Relaxed structures: CdS

In CdS, a fraction x of the S atoms was replaced by Te. Every composition used one cell of 8 atoms with 4 of these sites, and the atoms and the lattice relaxed.

Cd2TeS (Cm), relaxed in PBEsol (VASP):
{"group": "Cm", "cell": {"a": 16.081, "b": 4.369, "c": 7.517, "beta": 117.72}, "sites": [["Cd", "2a", 0.0144, 0.5, 0.8741], ["Cd", "2a", 0.2508, 0, 0.9298], ["Cd", "2a", 0.2509, 0.5, 0.4006], ["Cd", "2a", 0.4856, 0.5, 0.2966], ["S", "2a", 0.1946, 0.5, 0.0255], ["S", "2a", 0.4318, 0, 0.0967], ["Te", "2a", 0.181, 0, 0.5117], ["Te", "2a", 0.4448, 0.5, 0.6189]]}

Cd4Te3S (Cm), relaxed in PBEsol (VASP):
{"group": "Cm", "cell": {"a": 16.554, "b": 4.477, "c": 7.73, "beta": 117.77}, "sites": [["Cd", "2a", 0.0144, 0.5, 0.8523], ["Cd", "2a", 0.2388, 0, 0.9238], ["Cd", "2a", 0.2495, 0.5, 0.3948], ["Cd", "2a", 0.4999, 0.5, 0.3307], ["S", "2a", 0.1892, 0.5, 0.0229], ["Te", "2a", 0.1892, 0, 0.5199], ["Te", "2a", 0.431, 0, 0.0962], ["Te", "2a", 0.4419, 0.5, 0.6134]]}
